Relaxed structures: GdPt2Si2

Films of GdPt2Si2 with (100) faces were cut to different thicknesses. Each has the bulk's composition, and bare surfaces. The in-plane lattice was held at the bulk's, and all atoms relaxed.

GdPt2Si2 (P4/nmm), spin-polarized, relaxed in PBEsol:
{"group": "P4/nmm", "origin": 2, "cell": {"a": 4.171, "c": 9.792}, "sites": [["Gd", "2c", 0.25, 0.25, 0.7449], ["Pt", "2a", 0.25, 0.75, 0], ["Pt", "2c", 0.25, 0.25, 0.3766], ["Si", "2b", 0.25, 0.75, 0.5], ["Si", "2c", 0.25, 0.25, 0.1338]]}

The (100) surface of GdPt2Si2 (P4/nmm), 4.2 Å film, spin-polarized, relaxed in PBEsol:
10
Lattice="4.1713 0 0 0 9.7919 0 0 0 15.0857" pbc="T T F"
Si 0 4.817 6.318
Si 2.086 8.484 6.391
Pt 2.086 6.042 6.523
Pt 0 9.529 6.704
Gd 2.086 2.604 6.766
Gd 0 7.188 8.32
Pt 2.086 0.263 8.381
Pt 0 3.75 8.563
Si 0 1.307 8.695
Si 2.086 4.975 8.768

The (100) surface of GdPt2Si2 (P4/nmm), 6.3 Å film, spin-polarized, relaxed in PBEsol:
15
Lattice="4.1713 0 0 0 9.7919 0 0 0 17.1714" pbc="T T F"
Si 0 4.882 6.386
Si 2.086 8.577 6.423
Gd 2.086 2.469 6.591
Pt 2.086 6.11 6.553
Pt 0 9.686 6.681
Pt 2.086 0.055 8.586
Si 0 1.334 8.586
Pt 0 3.69 8.586
Si 2.086 4.874 8.586
Gd 0 7.328 8.586
Pt 0 9.686 10.49
Gd 2.086 2.469 10.58
Pt 2.086 6.11 10.619
Si 2.086 8.577 10.749
Si 0 4.882 10.786

The (100) surface of GdPt2Si2 (P4/nmm), 8.3 Å film, spin-polarized, relaxed in PBEsol:
20
Lattice="4.1713 0 0 0 9.7919 0 0 0 19.2571" pbc="T T F"
Si 0 4.886 6.368
Si 2.086 8.628 6.425
Pt 2.086 6.144 6.496
Gd 2.086 2.488 6.639
Pt 0 9.702 6.736
Si 2.086 4.915 8.547
Gd 0 7.282 8.523
Pt 2.086 0.037 8.632
Pt 0 3.71 8.582
Si 0 1.355 8.659
Si 2.086 8.437 10.598
Pt 0 9.755 10.625
Gd 2.086 2.51 10.734
Si 0 4.877 10.711
Pt 2.086 6.082 10.676
Pt 2.086 0.09 12.521
Gd 0 7.304 12.618
Si 0 1.164 12.832
Pt 0 3.648 12.761
Si 2.086 4.906 12.889
